Relaxed structures: SnGe

A uniaxial stress strained SnGe along [0001]. Positive strain is tensile. The atoms and the rest of the lattice relaxed, so that the only stress is the imposed one.

SnGe (P3m1), -1.2% uniaxial strain along [0001], relaxed in PBEsol (GPAW):
{"group": "P3m1", "cell": {"a": 4.321, "c": 14.047}, "sites": [["Ge", "1a", 0, 0, 0.1116], ["Ge", "1a", 0, 0, 0.5833], ["Ge", "1c", "2/3", "1/3", 0.1587], ["Ge", "1c", "2/3", "1/3", 0.3355], ["Sn", "1a", 0, 0, 0.3965], ["Sn", "1a", 0, 0, 0.9251], ["Sn", "1b", "1/3", "2/3", 0.6449], ["Sn", "1b", "1/3", "2/3", 0.8444]]}

SnGe (P3m1), -2.4% uniaxial strain along [0001], relaxed in PBEsol (GPAW):
{"group": "P3m1", "cell": {"a": 4.334, "c": 13.877}, "sites": [["Ge", "1a", 0, 0, 0.1122], ["Ge", "1a", 0, 0, 0.584], ["Ge", "1c", "2/3", "1/3", 0.158], ["Ge", "1c", "2/3", "1/3", 0.3362], ["Sn", "1a", 0, 0, 0.3958], ["Sn", "1a", 0, 0, 0.9244], ["Sn", "1b", "1/3", "2/3", 0.6443], ["Sn", "1b", "1/3", "2/3", 0.8451]]}

SnGe (P3m1), -3.6% uniaxial strain along [0001], relaxed in PBEsol (GPAW):
{"group": "P3m1", "cell": {"a": 4.347, "c": 13.706}, "sites": [["Ge", "1a", 0, 0, 0.1128], ["Ge", "1a", 0, 0, 0.5848], ["Ge", "1c", "2/3", "1/3", 0.1572], ["Ge", "1c", "2/3", "1/3", 0.337], ["Sn", "1a", 0, 0, 0.3952], ["Sn", "1a", 0, 0, 0.9236], ["Sn", "1b", "1/3", "2/3", 0.6436], ["Sn", "1b", "1/3", "2/3", 0.8457]]}

SnGe (P3m1), -3.6% uniaxial strain along [0001], other dimensions held, relaxed in PBEsol (GPAW):
{"group": "P3m1", "cell": {"a": 4.31, "c": 13.706}, "sites": [["Ge", "1a", 0, 0, 0.1129], ["Ge", "1a", 0, 0, 0.5843], ["Ge", "1c", "2/3", "1/3", 0.1574], ["Ge", "1c", "2/3", "1/3", 0.3365], ["Sn", "1a", 0, 0, 0.3954], ["Sn", "1a", 0, 0, 0.9244], ["Sn", "1b", "1/3", "2/3", 0.6439], ["Sn", "1b", "1/3", "2/3", 0.8452]]}
